Relaxed structures: ZrTiAs2

The Ti and Zr atoms of ZrTiAs2 were arranged in different patterns on the sites that they share. All patterns used one cell of 16 atoms with 8 of these sites, and the atoms and the lattice relaxed.

ZrTiAs2 (P-6m2), P-6m2 order with 27% unlike pairs, relaxed in PBEsol (VASP):
{"group": "P-6m2", "cell": {"a": 3.699, "c": 12.388}, "sites": [["As", "1b", 0, 0, 0.5], ["As", "1c", "1/3", "2/3", 0], ["As", "2i", "2/3", "1/3", 0.2331], ["Ti", "2g", 0, 0, 0.1264], ["Zr", "2h", "1/3", "2/3", 0.36]]}

ZrTiAs2 (P3m1), P3m1 order with 23% unlike pairs, relaxed in PBEsol (VASP):
{"group": "P3m1", "cell": {"a": 3.698, "c": 24.795}, "sites": [["As", "1a", 0, 0, 0.2614], ["As", "1a", 0, 0, 0.7463], ["As", "1b", "1/3", "2/3", 0.4962], ["As", "1b", "1/3", "2/3", 0.9961], ["As", "1c", "2/3", "1/3", 0.1287], ["As", "1c", "2/3", "1/3", 0.3788], ["As", "1c", "2/3", "1/3", 0.6298], ["As", "1c", "2/3", "1/3", 0.8628], ["Ti", "1a", 0, 0, 0.4333], ["Ti", "1b", "1/3", "2/3", 0.3241], ["Ti", "1b", "1/3", "2/3", 0.6833], ["Ti", "1b", "1/3", "2/3", 0.8095], ["Zr", "1a", 0, 0, 0.0664], ["Zr", "1a", 0, 0, 0.5663], ["Zr", "1a", 0, 0, 0.9262], ["Zr", "1b", "1/3", "2/3", 0.1909]]}
